Relaxed structures: CoPd

The crystal structure of CoPd was changed from P-6m2 to CuPt type or CsCl type. The composition was held, and the atoms and the lattice relaxed within each structure's symmetry.

CoPd (R-3m), spin-polarized, relaxed in PBEsol (Quantum ESPRESSO):
{"group": "R-3m", "cell": {"a": 2.643, "c": 12.705}, "sites": [["Co", "3a", 0, 0, 0], ["Pd", "3b", 0, 0, 0.5]]}
